Relaxed structures: Sn2Ge2SeTe3

In Sn2Ge2SeTe3, a fraction x of the Se atoms was replaced by S. Every composition used one cell of 16 atoms with 2 of these sites, and the atoms and the lattice relaxed.

Sn2Ge2SeTe3 (P-1), relaxed in HSE06 (VASP):
{"group": "P-1", "cell": {"a": 4.285, "b": 7.441, "c": 7.499, "alpha": 99.53, "beta": 90.05, "gamma": 106.71}, "sites": [["Ge", "2i", 0.1272, 0.2543, 0.3798], ["Se", "1a", 0, 0, 0], ["Sn", "2i", 0.3831, 0.7667, 0.118], ["Te", "1f", 0.5, 0, 0.5], ["Te", "2i", 0.2492, 0.4979, 0.7296]]}

Sn2Ge2SeTe3 (P-1), relaxed in PBEsol (GPAW):
{"group": "P-1", "cell": {"a": 4.22, "b": 7.384, "c": 7.387, "alpha": 80.19, "beta": 89.99, "gamma": 73.42}, "sites": [["Ge", "2i", 0.1232, 0.7549, 0.3699], ["Se", "1a", 0, 0, 0], ["Sn", "2i", 0.3797, 0.2407, 0.1154], ["Te", "1f", 0.5, 0, 0.5], ["Te", "2i", 0.2491, 0.5023, 0.7275]]}

Sn2Ge2SeTe3 (P-1), relaxed in r2SCAN (VASP):
{"group": "P-1", "cell": {"a": 4.298, "b": 7.464, "c": 7.53, "alpha": 80.56, "beta": 89.99, "gamma": 73.28}, "sites": [["Ge", "2i", 0.1283, 0.744, 0.3817], ["Se", "1a", 0, 0, 0], ["Sn", "2i", 0.3838, 0.2321, 0.1179], ["Te", "1f", 0.5, 0, 0.5], ["Te", "2i", 0.249, 0.5023, 0.7301]]}

Sn2Ge2SeTe3 (P-1), relaxed in N12 (VASP):
{"group": "P-1", "cell": {"a": 4.257, "b": 7.388, "c": 7.458, "alpha": 80.47, "beta": 89.99, "gamma": 73.27}, "sites": [["Ge", "2i", 0.1272, 0.7467, 0.3788], ["Se", "1a", 0, 0, 0], ["Sn", "2i", 0.3828, 0.2343, 0.1178], ["Te", "1f", 0.5, 0, 0.5], ["Te", "2i", 0.2488, 0.5025, 0.7259]]}

Sn4Ge4SeSTe6 (P-1), unstable to distortion according to a learned potential, relaxed in PBEsol (GPAW):
{"group": "P-1", "cell": {"a": 7.355, "b": 8.408, "c": 8.464, "alpha": 119.76, "beta": 90.18, "gamma": 106.59}, "sites": [["Ge", "2i", 0.2463, 0.2481, 0.3693], ["Ge", "2i", 0.2464, 0.7445, 0.3683], ["S", "1a", 0, 0, 0], ["Se", "1c", 0, 0.5, 0], ["Sn", "2i", 0.2339, 0.7598, 0.8885], ["Sn", "2i", 0.2346, 0.2456, 0.8881], ["Te", "1b", 0, 0, 0.5], ["Te", "1g", 0, 0.5, 0.5], ["Te", "2i", 0.4903, 0.4873, 0.7288], ["Te", "2i", 0.4969, 0.9877, 0.7273]]}

Sn4Ge4SeSTe6 (P-1), unstable to distortion according to a learned potential, relaxed in N12 (VASP):
{"group": "P-1", "cell": {"a": 7.371, "b": 8.469, "c": 8.554, "alpha": 60.36, "beta": 89.88, "gamma": 73.33}, "sites": [["Ge", "2i", 0.2546, 0.2498, 0.3767], ["Ge", "2i", 0.2597, 0.7398, 0.3858], ["S", "1a", 0, 0, 0], ["Se", "1c", 0, 0.5, 0], ["Sn", "2i", 0.2251, 0.7607, 0.8838], ["Sn", "2i", 0.2261, 0.2409, 0.8869], ["Te", "1b", 0, 0, 0.5], ["Te", "1g", 0, 0.5, 0.5], ["Te", "2i", 0.4927, 0.5114, 0.73], ["Te", "2i", 0.496, 0.0136, 0.7255]]}

Sn2Ge2STe3 (P-1), relaxed in HSE06 (VASP):
{"group": "P-1", "cell": {"a": 4.236, "b": 7.407, "c": 7.442, "alpha": 99.04, "beta": 90.06, "gamma": 106.61}, "sites": [["Ge", "2i", 0.1297, 0.259, 0.3822], ["S", "1a", 0, 0, 0], ["Sn", "2i", 0.3903, 0.7801, 0.1121], ["Te", "1f", 0.5, 0, 0.5], ["Te", "2i", 0.2459, 0.4916, 0.7317]]}

Sn2Ge2STe3 (P-1), relaxed in PBEsol (GPAW):
{"group": "P-1", "cell": {"a": 4.191, "b": 7.302, "c": 7.325, "alpha": 80.66, "beta": 73.38, "gamma": 89.99}, "sites": [["Ge", "2i", 0.1227, 0.3667, 0.753], ["S", "1a", 0, 0, 0], ["Sn", "2i", 0.3854, 0.1082, 0.2286], ["Te", "1e", 0.5, 0.5, 0], ["Te", "2i", 0.2445, 0.7282, 0.5108]]}

Sn2Ge2STe3 (P-1), relaxed in r2SCAN (VASP):
{"group": "P-1", "cell": {"a": 4.247, "b": 7.436, "c": 7.477, "alpha": 81.11, "beta": 89.99, "gamma": 73.41}, "sites": [["Ge", "2i", 0.131, 0.7385, 0.3857], ["S", "1a", 0, 0, 0], ["Sn", "2i", 0.3908, 0.2182, 0.112], ["Te", "1f", 0.5, 0, 0.5], ["Te", "2i", 0.2461, 0.5081, 0.7329]]}

Sn2Ge2STe3 (P-1), relaxed in N12 (VASP):
{"group": "P-1", "cell": {"a": 4.205, "b": 7.358, "c": 7.407, "alpha": 80.98, "beta": 90.0, "gamma": 73.4}, "sites": [["Ge", "2i", 0.1303, 0.7401, 0.3826], ["S", "1a", 0, 0, 0], ["Sn", "2i", 0.3906, 0.2186, 0.1116], ["Te", "1f", 0.5, 0, 0.5], ["Te", "2i", 0.2455, 0.5091, 0.7294]]}
